Relaxed structures: Li2In2SeS3

One point defect at a time was put into Li2In2SeS3: Se-on-S antisite (site 2 of 2); Se vacancy. The perfect cell has 48 atoms. Its lattice was held, and the atoms relaxed.

Li2In2SeS3 (C2), relaxed in r2SCAN+D3(BJ):
{"group": "C2", "cell": {"a": 12.654, "b": 5.693, "c": 5.759, "beta": 116.81}, "sites": [["In", "4c", 0.1256, 0.632, 0.8796], ["Li", "4c", 0.1318, 0.1167, 0.369], ["S", "2a", 0, 0.8864, 0], ["S", "4c", 0.2497, 0.8791, 0.7467], ["Se", "2b", 0, 0.3579, 0.5]]}

A neutral Se-on-S antisite (site 2 of 2) in Li2In2SeS3 (C2), 48-atom cell, relaxed in r2SCAN:
48
Lattice="-2.9174 -8.6183 -5.6785 -2.9174 8.6183 -5.6785 11.6141 0 0.028" pbc="T T T"
Li -0.086 0.053 -11.289
Li 5.707 0.061 -11.246
S -1.445 -1.454 -9.951
S 4.313 -1.449 -9.931
S -4.37 1.427 -9.944
S 1.421 1.415 -9.931
Li 5.784 -2.893 -8.659
Li 0.056 -2.814 -8.587
In -2.912 -0.023 -8.551
Li 0.061 2.928 -8.586
Li 5.862 2.909 -8.555
In 2.852 -0.034 -8.51
Se -1.456 -4.226 -7.099
Se 4.325 -4.226 -7.073
Se 7.241 -1.573 -7.072
S 1.434 -1.483 -7.086
Se -1.45 1.526 -7.098
Se 4.319 1.526 -7.074
S 1.434 4.261 -7.086
S 7.241 4.263 -7.072
In 0.021 -5.775 -5.665
In 5.814 -5.783 -5.653
In 0.017 -0.034 -5.662
In 0.019 5.709 -5.66
In 5.803 5.709 -5.664
Li 2.813 -2.814 -5.584
In 5.781 -0.023 -5.621
Li 2.808 2.928 -5.585
Li 8.621 2.909 -5.589
Li 8.699 -2.893 -5.485
S -1.455 4.266 -4.282
S 4.337 4.294 -4.25
S 7.241 -4.352 -4.211
S 1.45 -4.325 -4.243
S 4.314 -1.454 -4.221
S -1.444 -1.449 -4.241
S 1.448 1.415 -4.24
S 7.239 1.427 -4.228
Li 2.955 0.053 -2.883
Li 8.776 0.061 -2.898
In -0.017 -2.909 -2.83
In 5.767 -2.909 -2.833
In -0.027 2.835 -2.841
In 5.765 2.843 -2.828
Se 1.446 -1.352 -1.392
Se 7.258 -1.352 -1.422
S 4.352 1.39 -1.407
S 10.159 1.393 -1.393

A neutral Se-on-S antisite (site 2 of 2) in Li2In2SeS3 (C2), 48-atom cell, relaxed in PBEsol:
48
Lattice="-2.9045 -8.5415 -5.6491 -2.9045 8.5415 -5.6491 11.5545 0 0.0322" pbc="T T T"
Li -0.097 0.055 -11.221
Li 5.667 0.065 -11.174
S -1.43 -1.446 -9.897
S 4.296 -1.437 -9.876
S -4.36 1.409 -9.892
S 1.398 1.399 -9.88
Li 5.753 -2.87 -8.627
Li 0.06 -2.787 -8.55
In -2.899 -0.027 -8.5
In 2.836 -0.031 -8.458
Li 0.064 2.904 -8.55
Li 5.838 2.883 -8.514
Se -1.452 -4.163 -7.061
Se -1.447 1.536 -7.061
Se 4.301 -4.163 -7.033
Se 7.202 -1.588 -7.031
S 1.424 -1.487 -7.047
Se 4.296 1.536 -7.033
S 1.424 4.204 -7.047
S 7.202 4.209 -7.031
In 0.016 -5.723 -5.639
In 5.778 -5.732 -5.625
In 0.013 -0.031 -5.636
In 5.748 -0.027 -5.594
In 0.016 5.658 -5.635
In 5.768 5.66 -5.636
Li 2.789 -2.787 -5.545
Li 2.785 2.904 -5.545
Li 8.566 2.883 -5.549
Li 8.65 -2.87 -5.436
S -1.457 4.22 -4.264
S 1.451 -4.29 -4.218
S 7.211 -4.321 -4.182
S -1.448 -1.437 -4.219
S 4.279 -1.446 -4.198
S 1.451 1.399 -4.215
S 7.209 1.409 -4.202
S 4.303 4.252 -4.228
Li 2.946 0.055 -2.874
Li 8.737 0.065 -2.889
In -0.015 -2.881 -2.809
In 5.738 -2.883 -2.811
In -0.025 2.81 -2.82
In 5.738 2.819 -2.807
Se 1.439 -1.315 -1.382
Se 7.219 -1.315 -1.414
S 4.329 1.361 -1.398
S 10.106 1.362 -1.382

A neutral Se-on-S antisite (site 2 of 2) in Li2In2SeS3 (C2), 48-atom cell, relaxed in r2SCAN+D3(BJ):
48
Lattice="-2.8924 -8.5401 -5.6534 -2.8924 8.5401 -5.6534 11.5183 0 0.026" pbc="T T T"
Li -0.084 0.052 -11.239
Li 5.66 0.061 -11.196
S -1.416 -1.441 -9.906
S 4.294 -1.435 -9.889
S -4.348 1.414 -9.9
S 1.395 1.402 -9.889
Li 5.737 -2.868 -8.625
Li 0.059 -2.789 -8.552
Li 0.063 2.901 -8.551
In -2.886 -0.023 -8.511
In 2.831 -0.033 -8.472
Li 5.817 2.882 -8.52
Se -1.442 -4.169 -7.068
S 1.424 -1.486 -7.055
Se -1.438 1.531 -7.067
S 1.424 4.206 -7.055
Se 4.289 -4.169 -7.043
Se 7.183 -1.577 -7.042
Se 4.285 1.531 -7.044
S 7.183 4.207 -7.042
In 0.022 -5.723 -5.642
In 5.765 -5.731 -5.631
Li 2.789 -2.789 -5.559
In 0.017 -0.033 -5.639
In 5.734 -0.023 -5.6
Li 2.784 2.901 -5.56
Li 8.549 2.882 -5.565
In 0.02 5.657 -5.637
In 5.755 5.657 -5.642
Li 8.629 -2.868 -5.46
S -1.457 4.225 -4.264
S 1.454 -4.286 -4.224
S 7.196 -4.315 -4.194
S -1.446 -1.435 -4.222
S 4.264 -1.441 -4.204
S 1.453 1.402 -4.222
S 7.195 1.414 -4.211
S 4.286 4.254 -4.233
Li 2.931 0.052 -2.872
Li 8.706 0.061 -2.889
In -0.015 -2.883 -2.815
In 5.72 -2.883 -2.821
In -0.025 2.809 -2.826
In 5.718 2.817 -2.816
Se 1.434 -1.321 -1.385
Se 7.198 -1.321 -1.419
S 4.316 1.36 -1.402
S 10.075 1.363 -1.389

A neutral Se vacancy in Li2In2SeS3 (C2), 48-atom cell, relaxed in r2SCAN:
{"group": "C2", "cell": {"a": 12.768, "b": 17.237, "c": 11.614, "beta": 117.33}, "sites": [["In", "4c", 0.0923, 0.3748, 0.9547], ["In", "4c", 0.1236, 0.3711, 0.4317], ["In", "4c", 0.1257, 0.7066, 0.4364], ["In", "4c", 0.1264, 0.0379, 0.4372], ["In", "4c", 0.1296, 0.7118, 0.9374], ["In", "4c", 0.1302, 0.0354, 0.9355], ["Li", "4c", 0.1298, 0.5413, 0.7017], ["Li", "4c", 0.1299, 0.2134, 0.6991], ["Li", "4c", 0.1306, 0.8766, 0.6991], ["Li", "4c", 0.1321, 0.2056, 0.2001], ["Li", "4c", 0.1421, 0.556, 0.2144], ["Li", "4c", 0.1459, 0.8801, 0.1946], ["S", "4c", 0.0013, 0.289, 0.2445], ["S", "4c", 0.0028, 0.6254, 0.7532], ["S", "4c", 0.0053, 0.9535, 0.2502], ["S", "4c", 0.2273, 0.4528, 0.8878], ["S", "4c", 0.2444, 0.2892, 0.1288], ["S", "4c", 0.2459, 0.6202, 0.6217], ["S", "4c", 0.2481, 0.4567, 0.37], ["S", "4c", 0.2483, 0.2904, 0.6232], ["S", "4c", 0.2486, 0.6251, 0.1243], ["Se", "2a", 0, 0.1224, 0], ["Se", "2a", 0, 0.8004, 0], ["Se", "2b", 0, 0.1288, 0.5], ["Se", "2b", 0, 0.4613, 0.5], ["Se", "2b", 0, 0.7968, 0.5]]}

A neutral Se vacancy in Li2In2SeS3 (C2), 48-atom cell, relaxed in PBEsol:
{"group": "C2", "cell": {"a": 12.704, "b": 17.083, "c": 11.555, "beta": 117.37}, "sites": [["In", "4c", 0.092, 0.3746, 0.9548], ["In", "4c", 0.1235, 0.3713, 0.4318], ["In", "4c", 0.1251, 0.7066, 0.436], ["In", "4c", 0.1262, 0.0379, 0.4377], ["In", "4c", 0.1295, 0.7121, 0.9377], ["In", "4c", 0.1298, 0.0355, 0.9352], ["Li", "4c", 0.1306, 0.2137, 0.6998], ["Li", "4c", 0.131, 0.5413, 0.7028], ["Li", "4c", 0.1311, 0.8769, 0.7001], ["Li", "4c", 0.1327, 0.2054, 0.2014], ["Li", "4c", 0.1405, 0.555, 0.2126], ["Li", "4c", 0.1472, 0.8809, 0.1953], ["S", "4c", 0.0011, 0.2882, 0.2443], ["S", "4c", 0.0035, 0.6245, 0.7536], ["S", "4c", 0.0058, 0.9524, 0.2503], ["S", "4c", 0.227, 0.4524, 0.8875], ["S", "4c", 0.244, 0.2889, 0.1298], ["S", "4c", 0.2454, 0.6197, 0.622], ["S", "4c", 0.2482, 0.4564, 0.3688], ["S", "4c", 0.2484, 0.2904, 0.6242], ["S", "4c", 0.2486, 0.6251, 0.1254], ["Se", "2a", 0, 0.1238, 0], ["Se", "2a", 0, 0.8021, 0], ["Se", "2b", 0, 0.1303, 0.5], ["Se", "2b", 0, 0.4627, 0.5], ["Se", "2b", 0, 0.7983, 0.5]]}

A neutral Se vacancy in Li2In2SeS3 (C2), 48-atom cell, relaxed in r2SCAN+D3(BJ):
{"group": "C2", "cell": {"a": 12.701, "b": 17.08, "c": 11.518, "beta": 117.22}, "sites": [["In", "4c", 0.0922, 0.3759, 0.9549], ["In", "4c", 0.1233, 0.371, 0.4316], ["In", "4c", 0.1253, 0.7064, 0.4358], ["In", "4c", 0.1267, 0.0379, 0.4381], ["In", "4c", 0.1297, 0.0355, 0.9351], ["In", "4c", 0.1299, 0.7122, 0.9379], ["Li", "4c", 0.1304, 0.2132, 0.6995], ["Li", "4c", 0.1304, 0.5413, 0.7018], ["Li", "4c", 0.1305, 0.8767, 0.6992], ["Li", "4c", 0.132, 0.2057, 0.2003], ["Li", "4c", 0.1387, 0.5541, 0.2104], ["Li", "4c", 0.1464, 0.8805, 0.1948], ["S", "4c", 0.0004, 0.2884, 0.2437], ["S", "4c", 0.0036, 0.6244, 0.7541], ["S", "4c", 0.0059, 0.9526, 0.2507], ["S", "4c", 0.2277, 0.4528, 0.8867], ["S", "4c", 0.244, 0.2896, 0.1296], ["S", "4c", 0.2459, 0.6202, 0.6227], ["S", "4c", 0.2475, 0.4565, 0.3679], ["S", "4c", 0.248, 0.6247, 0.1255], ["S", "4c", 0.2483, 0.2904, 0.6245], ["Se", "2a", 0, 0.1237, 0], ["Se", "2a", 0, 0.8018, 0], ["Se", "2b", 0, 0.1301, 0.5], ["Se", "2b", 0, 0.4624, 0.5], ["Se", "2b", 0, 0.7977, 0.5]]}
